Relaxed structures: Nb2CN

The C and N atoms of Nb2CN were arranged in different patterns on the sites that they share. All patterns used one cell of 12 atoms with 6 of these sites, and the atoms and the lattice relaxed.

Nb2CN (P-3m1), P-3m1 order with 8% unlike pairs, relaxed in PBEsol (Quantum ESPRESSO):
{"group": "P-3m1", "cell": {"a": 3.019, "c": 16.252}, "sites": [["C", "1b", 0, 0, 0.5], ["C", "2c", 0, 0, 0.3319], ["N", "1a", 0, 0, 0], ["N", "2c", 0, 0, 0.1651], ["Nb", "2d", "1/3", "2/3", 0.2533], ["Nb", "2d", "1/3", "2/3", 0.583], ["Nb", "2d", "1/3", "2/3", 0.9159]]}

Nb2CN (P-3m1), P-3m1 order with 25% unlike pairs, relaxed in PBEsol (Quantum ESPRESSO):
{"group": "P-3m1", "cell": {"a": 3.013, "c": 5.429}, "sites": [["C", "1b", 0, 0, 0.5], ["N", "1a", 0, 0, 0], ["Nb", "2d", "1/3", "2/3", 0.7454]]}

Nb2CN (P3m1), relaxed in PBEsol (Quantum ESPRESSO):
{"group": "P3m1", "cell": {"a": 3.015, "c": 16.28}, "sites": [["C", "1a", 0, 0, 0.0001], ["C", "1a", 0, 0, 0.332], ["C", "1a", 0, 0, 0.5013], ["N", "1a", 0, 0, 0.1666], ["N", "1a", 0, 0, 0.6684], ["N", "1a", 0, 0, 0.8317], ["Nb", "1b", "1/3", "2/3", 0.2522], ["Nb", "1b", "1/3", "2/3", 0.5805], ["Nb", "1b", "1/3", "2/3", 0.9187], ["Nb", "1c", "2/3", "1/3", 0.082], ["Nb", "1c", "2/3", "1/3", 0.4166], ["Nb", "1c", "2/3", "1/3", 0.7499]]}
